HfTi2Nb2N5 (R3m)

The starting structure is that of TiN (Fm-3m), with 2/5 of the Ti replaced by Nb and 1/5 of the Ti replaced by Hf in one ordered arrangement.

Method
We optimised the atoms and lattice with plane-wave PBE in VASP, keeping the symmetry. For comparison we relaxed it with the machine-learned potential MACE-MPA-0.

Computing times, on virtual CPUs of a shared server
Method | k-points | One run
PBE (VASP) | 11×11×11 | 3.5 min on 4 CPUs
MACE-MPA-0 | n/a | under 1 s on 1 CPU
One run is the wall time to compute the 10-atom cell from scratch, at fixed geometry with those k-points, plus any analysis of its bands, orbitals and charges, which differs between methods.

A machine-learned potential finds that this structure, once disturbed, distorts and gains at least 17 meV per atom. The density of states is a broadened average over interpolated bands, and can be 20% or more from the value at the Fermi level itself. The k-mesh alone can make changes of about 3% in the density of states, so its trend here is hardly resolved.

Structure
The crystal is trigonal (R3m). Its primitive cell in extended XYZ format, in Å:
10
Lattice="0 1.5452 -2.6763 0 1.5452 2.6763 12.7048 -1.5452 -0.8921" pbc="T T T"
N 1.245 1.545 -0.892
N 3.69 0 0
N 6.31 1.545 0.892
N 8.96 1.545 -0.892
N 11.561 0 0
Ti 0.046 0 0
Ti 2.445 1.545 0.892
Nb 7.64 0 0
Nb 10.266 0 -1.784
Hf 5.008 1.545 -0.892

Properties
Property | PBE | MACE-MPA-0
Formation energy (eV/atom) | −1.440 | −1.461
Volume per atom (Å³) | 10.51 | 10.55
Bulk modulus (GPa) | n/a | 282
Density of states at E_F (states/eV per atom) | 0.39 | n/a

It has no band gap in PBE, and the states at the Fermi level are mainly Ti d and Nb d. With 15×15×15 k-points in place of 11×11×11, PBE gives a density of states at E_F of 0.43 states/eV per atom.

Stability
At 0 K, MACE-MPA-0 finds it unstable, with imaginary vibration in a supercell of 40 atoms (down to 72i cm⁻¹).